Relaxed structures: CuO

In CuO, every Cu atom was replaced by Mn, Fe or Ni. Each began in the structure of CuO, and the atoms and the lattice relaxed within its symmetry.

MnO (P42/mmc), spin-polarized, not the ground state, unstable to distortion according to a learned potential, relaxed in PBE (Quantum ESPRESSO):
{"group": "P4_2/mmc", "cell": {"a": 3.013, "c": 5.101}, "sites": [["Mn", "2c", 0, 0.5, 0], ["O", "2f", 0.5, 0.5, 0.25]]}

NiO (P42/mmc), relaxed in PBE (Quantum ESPRESSO):
{"group": "P4_2/mmc", "cell": {"a": 2.832, "c": 5.015}, "sites": [["Ni", "2c", 0, 0.5, 0], ["O", "2f", 0.5, 0.5, 0.25]]}

FeO (P42/mmc), held on the lattice of CuO, spin-polarized, relaxed in PBE (Quantum ESPRESSO):
{"group": "P4_2/mmc", "cell": {"a": 2.944, "c": 5.16}, "sites": [["Fe", "2c", 0, 0.5, 0], ["O", "2f", 0.5, 0.5, 0.25]]}
